Relaxed structures: CrBO3

In CrBO3, every Cr atom was replaced by Al, V or Ga. Each began in the structure of CrBO3, and the atoms and the lattice relaxed within its symmetry.

CrBO3 (R-3c), spin-polarized, relaxed in LDA (CP2K):
{"group": "R-3c", "cell": {"a": 4.53, "c": 13.994}, "sites": [["B", "6a", 0, 0, 0.25], ["Cr", "6b", 0, 0, 0], ["O", "18e", 0, 0.3034, 0.75]]}

VBO3 (R-3c), spin-polarized, relaxed in r2SCAN (VASP):
{"group": "R-3c", "cell": {"a": 4.627, "c": 14.526}, "sites": [["B", "6a", 0, 0, 0.25], ["O", "18e", 0, 0.2983, 0.25], ["V", "6b", 0, 0, 0]]}

AlBO3 (R-3c), held on the lattice of CrBO3, relaxed in r2SCAN (VASP):
{"group": "R-3c", "cell": {"a": 4.587, "c": 14.281}, "sites": [["Al", "6b", 0, 0, 0], ["B", "6a", 0, 0, 0.25], ["O", "18e", 0, 0.3046, 0.75]]}

AlBO3 (R-3c), held on the lattice of CrBO3, relaxed in PBEsol (VASP):
{"group": "R-3c", "cell": {"a": 4.573, "c": 14.16}, "sites": [["Al", "6b", 0, 0, 0], ["B", "6a", 0, 0, 0.25], ["O", "18e", 0, 0.3055, 0.75]]}
